Relaxed structures: InSbSe2Te

In InSbSe2Te, a fraction x of the Sb atoms was replaced by Bi. Every composition used one cell of 10 atoms with 2 of these sites, and the atoms and the lattice relaxed.

InSbSe2Te (Cm), relaxed in r2SCAN+D3(BJ):
{"group": "Cm", "cell": {"a": 7.038, "b": 4.067, "c": 9.811, "beta": 90.03}, "sites": [["In", "2a", 0.1668, 0.5, 0.8078], ["Sb", "2a", 0.3332, 0, 0.178], ["Se", "2a", 0.3334, 0, 0.6731], ["Se", "2a", 0.4998, 0.5, 0.9841], ["Te", "2a", 0.1668, 0.5, 0.3571]]}

InSbSe2Te (Cm), relaxed in rVV10:
{"group": "Cm", "cell": {"a": 7.194, "b": 4.16, "c": 9.84, "beta": 90.04}, "sites": [["In", "2a", 0.3333, 0, 0.1955], ["Sb", "2a", 0.1668, 0.5, 0.8184], ["Se", "2a", 0.0001, 0, 0.0154], ["Se", "2a", 0.1669, 0.5, 0.334], ["Te", "2a", 0.333, 0, 0.6366]]}

InSbSe2Te (Cm), relaxed in HSE06+D3(BJ):
{"group": "Cm", "cell": {"a": 6.939, "b": 4.008, "c": 9.52, "beta": 90.01}, "sites": [["In", "2a", 0.3333, 0, 0.8054], ["Sb", "2a", 0.1666, 0.5, 0.1808], ["Se", "2a", 0.0001, 0, 0.9842], ["Se", "2a", 0.1666, 0.5, 0.6654], ["Te", "2a", 0.3334, 0, 0.3642]]}

In2BiSbSe4Te2 (Cm), relaxed in rVV10:
{"group": "Cm", "cell": {"a": 21.073, "b": 4.179, "c": 7.231, "beta": 109.99}, "sites": [["Bi", "2a", 0.4105, 0, 0.7431], ["In", "2a", 0.097, 0, 0.7637], ["In", "2a", 0.0997, 0.5, 0.266], ["Sb", "2a", 0.4072, 0.5, 0.2423], ["Se", "2a", 0.0086, 0.5, 0.5068], ["Se", "2a", 0.0097, 0, 0.0105], ["Se", "2a", 0.1664, 0.5, 0.9976], ["Se", "2a", 0.1669, 0, 0.5013], ["Te", "2a", 0.3166, 0.5, 0.4779], ["Te", "2a", 0.3174, 0, 0.9906]]}

In2BiSbSe4Te2 (Cm), relaxed in HSE06+D3(BJ):
{"group": "Cm", "cell": {"a": 20.423, "b": 4.026, "c": 6.973, "beta": 109.96}, "sites": [["Bi", "2a", 0.4107, 0, 0.7432], ["In", "2a", 0.0967, 0, 0.7631], ["In", "2a", 0.0995, 0.5, 0.2659], ["Sb", "2a", 0.4074, 0.5, 0.2426], ["Se", "2a", 0.0091, 0.5, 0.5067], ["Se", "2a", 0.0103, 0, 0.0122], ["Se", "2a", 0.1666, 0.5, 0.9979], ["Se", "2a", 0.1673, 0, 0.502], ["Te", "2a", 0.3158, 0.5, 0.4763], ["Te", "2a", 0.3167, 0, 0.99]]}

InBiSe2Te (Cm), relaxed in r2SCAN+D3(BJ):
{"group": "Cm", "cell": {"a": 7.107, "b": 4.108, "c": 9.955, "beta": 90.04}, "sites": [["Bi", "2a", 0.3333, 0, 0.1792], ["In", "2a", 0.1669, 0.5, 0.8053], ["Se", "2a", 0.3333, 0, 0.6749], ["Se", "2a", 0.4996, 0.5, 0.9783], ["Te", "2a", 0.1669, 0.5, 0.3623]]}

InBiSe2Te (Cm), relaxed in rVV10:
{"group": "Cm", "cell": {"a": 7.264, "b": 4.201, "c": 9.955, "beta": 90.07}, "sites": [["Bi", "2a", 0.1667, 0.5, 0.8177], ["In", "2a", 0.333, 0, 0.1978], ["Se", "2a", 0.0006, 0, 0.0205], ["Se", "2a", 0.1667, 0.5, 0.3324], ["Te", "2a", 0.333, 0, 0.6316]]}

InBiSe2Te (Cm), relaxed in HSE06+D3(BJ):
{"group": "Cm", "cell": {"a": 7.004, "b": 4.045, "c": 9.663, "beta": 90.02}, "sites": [["Bi", "2a", 0.3334, 0, 0.8175], ["In", "2a", 0.1666, 0.5, 0.1976], ["Se", "2a", 0.3333, 0, 0.333], ["Se", "2a", 0.5, 0.5, 0.0224], ["Te", "2a", 0.1667, 0.5, 0.6295]]}
